Computed properties of Sc4AlInN6 (Cmmm)

Sc4AlInN6 was modelled from Sc2InN3 (I4/mmm; itself made from ScN by substitution) by replacing 50% of the In by Al in an ordered pattern.

Structure relaxed by PBE in a DFT program. Also run on that structure: the hybrid B3LYP. Relaxed separately: the machine-learned potential PET-OMat-S+D3(BJ) and r2SCAN.

Computing times, on virtual CPUs of a shared Intel Xeon (Granite Rapids) server
Method | k-points | One run
PBE | 5×5×5 | 33 s on 1 CPU
r2SCAN | 5×5×5 | 26 s on 1 CPU
B3LYP | 3×3×3 | 90 s on 1 CPU
PET-OMat-S+D3(BJ) | n/a | under 1 s on 1 CPU
One run is the wall time to compute the 12-atom cell from scratch, at fixed geometry with those k-points, plus any analysis of its bands, orbitals and charges, which differs between methods.

The crystal is orthorhombic (Cmmm). Its primitive cell in POSCAR format:
Sc4AlInN6
1.0
-3.1763 3.1763 0
-3.1812 -3.1812 0
1.5906 1.5906 6.7306
N Sc Al In
6 4 1 1
Direct
0.5 0.327 0.6539
0 0.8435 0.687
0 0.1565 0.313
0.5 0.673 0.3461
0 0.5 0
0.5 0 0
0 0.3364 0.6728
0.5 0.8353 0.6707
0.5 0.1647 0.3293
0 0.6636 0.3272
0 0 0
0.5 0.5 0

Sc has 6 N at 2.18 to 2.42 Å; Al has 6 N at 2.11 to 2.25 Å; In has 6 N at 2.25 to 2.33 Å.

Band gap (eV): PBE gives 0.48, B3LYP gives 1.97, r2SCAN gives 0.81
Formation energy (eV/atom): PBE gives −1.309, PET-OMat-S+D3(BJ) gives −1.543, r2SCAN gives −1.590
Volume per atom (Å³): PBE gives 11.33, PET-OMat-S+D3(BJ) gives 11.07, r2SCAN gives 11.16
Bulk modulus (GPa): PBE gives 194, PET-OMat-S+D3(BJ) gives 201, r2SCAN gives 211
Shear modulus (GPa): PBE gives 137, PET-OMat-S+D3(BJ) gives 143, r2SCAN gives 152

In PBE the gap is nearly direct in this ordered cell; the valence edge is mainly N p; the conduction edge is mainly Sc d.

At 0 K, PBE finds it unstable, with imaginary vibration at the zone centre (down to 153i cm⁻¹).